Relaxed structures: LaPt2

In LaPt2, one Pt atom in 16 was replaced by Ni or Au. All runs used one cell of 24 atoms, in which the atoms and the lattice relaxed.

LaPt2 (Fd-3m), relaxed in r2SCAN (our DFT code):
{"group": "Fd-3m", "origin": 2, "cell": {"a": 7.819}, "sites": [["La", "8b", 0.125, 0.125, 0.625], ["Pt", "16c", 0, 0, 0]]}

LaPt2 (Fd-3m), relaxed in vdW-DF3-opt2 (Quantum ESPRESSO):
{"group": "Fd-3m", "origin": 2, "cell": {"a": 7.805}, "sites": [["La", "8b", 0.125, 0.125, 0.625], ["Pt", "16c", 0, 0, 0]]}

LaPt2 (Fd-3m), relaxed in HSE06 (our DFT code):
{"group": "Fd-3m", "origin": 2, "cell": {"a": 7.801}, "sites": [["La", "8b", 0.125, 0.125, 0.625], ["Pt", "16c", 0, 0, 0]]}

Ni substituting for Pt in LaPt2 (Fd-3m), 1 in 16, relaxed in r2SCAN (our DFT code):
{"group": "R-3m", "cell": {"a": 11.058, "c": 13.405}, "sites": [["La", "6c", 0, 0, 0.3734], ["La", "18h", 0.0001, 0.5001, 0.625], ["Ni", "3a", 0, 0, 0], ["Pt", "9e", 0, 0.5, 0], ["Pt", "18g", 0, 0.2496, 0.5], ["Pt", "18h", 0.083, 0.1659, 0.1603]]}

Ni substituting for Pt in LaPt2 (Fd-3m), 1 in 16, relaxed in PBEsol (our DFT code):
{"group": "R-3m", "cell": {"a": 10.949, "c": 13.283}, "sites": [["La", "6c", 0, 0, 0.3736], ["La", "18h", 0.0003, 0.5002, 0.6248], ["Ni", "3a", 0, 0, 0], ["Pt", "9e", 0, 0.5, 0], ["Pt", "18g", 0, 0.2499, 0.5], ["Pt", "18h", 0.0829, 0.1658, 0.1611]]}

Ni substituting for Pt in LaPt2 (Fd-3m), 1 in 16, relaxed in vdW-DF3-opt2 (Quantum ESPRESSO):
{"group": "R-3m", "cell": {"a": 11.035, "c": 13.385}, "sites": [["La", "6c", 0, 0, 0.3735], ["La", "18h", 0.0003, 0.5001, 0.6249], ["Ni", "3a", 0, 0, 0], ["Pt", "9e", 0, 0.5, 0], ["Pt", "18g", 0, 0.2498, 0.5], ["Pt", "18h", 0.0829, 0.1657, 0.1606]]}

Ni substituting for Pt in LaPt2 (Fd-3m), 1 in 16, relaxed in HSE06 (our DFT code):
{"group": "R-3m", "cell": {"a": 11.033, "c": 13.378}, "sites": [["La", "6c", 0, 0, 0.3736], ["La", "18h", 0.0004, 0.5002, 0.6251], ["Ni", "3a", 0, 0, 0], ["Pt", "9e", 0, 0.5, 0], ["Pt", "18g", 0, 0.2499, 0.5], ["Pt", "18h", 0.083, 0.166, 0.1609]]}

Au substituting for Pt in LaPt2 (Fd-3m), 1 in 16, relaxed in r2SCAN (our DFT code):
{"group": "R-3m", "cell": {"a": 11.1, "c": 13.548}, "sites": [["Au", "3a", 0, 0, 0], ["La", "6c", 0, 0, 0.377], ["La", "18h", 0.0043, 0.5022, 0.375], ["Pt", "9e", 0, 0.5, 0], ["Pt", "18g", 0, 0.2503, 0.5], ["Pt", "18h", 0.0837, 0.1674, 0.1677]]}

Au substituting for Pt in LaPt2 (Fd-3m), 1 in 16, relaxed in PBEsol (our DFT code):
{"group": "R-3m", "cell": {"a": 10.992, "c": 13.419}, "sites": [["Au", "3a", 0, 0, 0], ["La", "6c", 0, 0, 0.3769], ["La", "18h", 0.0042, 0.5021, 0.375], ["Pt", "9e", 0, 0.5, 0], ["Pt", "18g", 0, 0.2503, 0.5], ["Pt", "18h", 0.0836, 0.1673, 0.1677]]}

Au substituting for Pt in LaPt2 (Fd-3m), 1 in 16, relaxed in vdW-DF3-opt2 (Quantum ESPRESSO):
{"group": "R-3m", "cell": {"a": 11.078, "c": 13.524}, "sites": [["Au", "3a", 0, 0, 0], ["La", "6c", 0, 0, 0.3768], ["La", "18h", 0.004, 0.502, 0.375], ["Pt", "9e", 0, 0.5, 0], ["Pt", "18g", 0, 0.2503, 0.5], ["Pt", "18h", 0.0837, 0.1673, 0.1677]]}

Au substituting for Pt in LaPt2 (Fd-3m), 1 in 16, relaxed in HSE06 (our DFT code):
{"group": "R-3m", "cell": {"a": 11.077, "c": 13.528}, "sites": [["Au", "3a", 0, 0, 0], ["La", "6c", 0, 0, 0.3772], ["La", "18h", 0.0047, 0.5024, 0.375], ["Pt", "9e", 0, 0.5, 0], ["Pt", "18g", 0, 0.2504, 0.5], ["Pt", "18h", 0.0837, 0.1674, 0.1676]]}
